Relaxed structures: GeO2

Films of GeO2 with (100) faces were cut to different thicknesses. Each has the bulk's composition, and bare surfaces. The in-plane lattice was held at the bulk's, and all atoms relaxed.

The (100) surface of GeO2 (P42/mnm), 8.9 Å film, relaxed in PBE (GPAW):
12
Lattice="4.4876 0 0 0 2.9106 0 0 0 21.4244" pbc="T T F"
O 2.924 0 6.356
Ge 2.386 1.455 7.353
O 1.284 0 8.121
O 3.612 1.455 8.768
Ge 0.069 0 9.584
O 0.943 1.455 10.436
O 3.187 0 10.988
Ge 2.313 1.455 11.84
O 1.368 0 12.656
O 3.528 1.455 13.303
Ge 0.142 0 14.071
O 0.68 1.455 15.068
